Computed properties of Ba3CaSbTe2Cl (Immm)

Ba3CaSbTe2Cl was derived from Ba4SbTe2Cl (I4/mmm) by replacing 25% of the Ba by Ca in an ordered pattern.

How was it computed?
Structure relaxed by HSE06 in our DFT code. Also run on that structure: the hybrid HISS+SOC (our DFT code). Relaxed separately: r2SCAN (our DFT code).

Computing times, on virtual CPUs of a shared AMD EPYC server
Method | k-points | One run
HSE06 (our DFT code) | 5×5×5 | 49 s on 6 CPUs
r2SCAN (our DFT code) | 5×5×5 | 72 s on 1 CPU
r2SCAN+D4 (VASP) | 5×5×5 | not given
mBEEF (VASP) | 5×5×5 | not given
HISS+SOC (our DFT code) | 3×3×3 | 2.1 min on 4 CPUs
One run is the wall time to compute the 8-atom cell from scratch, at fixed geometry with those k-points, plus any analysis of its bands, orbitals and charges, which differs between methods.

A machine-learned potential finds that this structure, once disturbed, distorts and gains at least 9 meV per atom. HISS is a doubly range-separated hybrid on PBE, with exact exchange only at middle range.

Where are the atoms?
data_Ba3CaSbTe2Cl
_symmetry_space_group_name_H-M 'Immm'
_symmetry_Int_Tables_number 71
_cell_length_a 6.766
_cell_length_b 6.956
_cell_length_c 13.505
_cell_angle_alpha 90
_cell_angle_beta 90
_cell_angle_gamma 90
loop_
_atom_site_label
_atom_site_fract_x
_atom_site_fract_y
_atom_site_fract_z
Cl1 0 0 0.5
Sb1 0 0 0
Te1 0.5 0 0.237
Ca1 0.5 0 0
Ba1 0 0.5 0
Ba2 0 0 0.2488

Ca has 2 Sb at 3.38 and 2 Te at 3.20 Å.

What is known of its stability?
At 0 K, PBEsol in our DFT code finds it unstable, with imaginary vibration at the zone centre (down to 87i cm⁻¹).

What does the calculation predict?
Property | HSE06 | r2SCAN | HISS+SOC
Band gap (eV) | 1.23 | 0.92 | 1.33
Formation energy (eV/atom) | −1.841 | −1.928 | n/a
Volume per atom (Å³) | 39.72 | 39.84 | n/a
Harmonic-mean electron mass (m_e) | n/a | 0.401 | n/a
Harmonic-mean hole mass (m_e) | n/a | 0.41 | n/a

In HSE06 the gap is indirect. PBEsol in our DFT code disagrees on the band gap, giving 0.46 eV. All-electron LDA in the program FLEUR disagrees on the band gap, giving 0.56 eV.